Crystal record: TiNi2Pt (Fm-3m)

TiNi2Pt was built from TiNi2Al (Fm-3m) by replacing Al by Pt.

How was it computed?
PBEsol: plane-wave DFT (our DFT code), gave the structure
SevenNet-0: machine-learned potential, relaxed for itself
LDA: plane-wave DFT (VASP), relaxed for itself

Computing times, on virtual CPUs of a shared Intel Xeon (Granite Rapids) server
Method | k-points | One run
PBEsol (our DFT code) | 12×12×12 | 16 s on 1 CPU
LDA (VASP) | 12×12×12 | not given
r2SCAN (our DFT code) | 12×12×12 | 15 s on 1 CPU
SevenNet-0 | n/a | under 1 s on 1 CPU
One run is the wall time to compute the 4-atom cell from scratch, at fixed geometry with those k-points, plus any analysis of its bands, orbitals and charges, which differs between methods.

A machine-learned potential finds that this structure, once disturbed, distorts and gains at least 140 meV per atom. The density of states is a broadened average over interpolated bands, and can be 20% or more from the value at the Fermi level itself. The properties listed below are for a state with no moment on Ni. The Fermi velocity is from interpolated bands, which at times puts it 10 to 20% too low.

What does the calculation predict?
Property | PBEsol | SevenNet-0 | LDA
Formation energy (eV/atom) | −0.487 | −0.536 | −0.506
Volume per atom (Å³) | 12.67 | 13.11 | 12.36
Density of states at E_F (states/eV per atom) | 0.72 | n/a | 0.70
Highest phonon at Γ (cm⁻¹) | 209 | 178 | n/a
Mean Fermi velocity (10⁵ m/s) | 2.7 | n/a | 2.7

It has no band gap in PBEsol, and the states at the Fermi level are mainly Ti d and Ni d. The force field EAM disagrees on the highest TO phonon at Γ, giving 287 cm⁻¹.

What is known of its stability?
At 0 K, PBEsol finds it unstable against strain, though r2SCAN in our DFT code finds no imaginary vibration at the zone centre.

Where are the atoms?
data_TiNi2Pt
_symmetry_space_group_name_H-M 'Fm-3m'
_symmetry_Int_Tables_number 225
_cell_length_a 5.874
_cell_length_b 5.874
_cell_length_c 5.874
_cell_angle_alpha 90
_cell_angle_beta 90
_cell_angle_gamma 90
loop_
_atom_site_label
_atom_site_fract_x
_atom_site_fract_y
_atom_site_fract_z
Pt1 0 0 0
Ti1 0 0 0.5
Ni1 0.25 0.25 0.25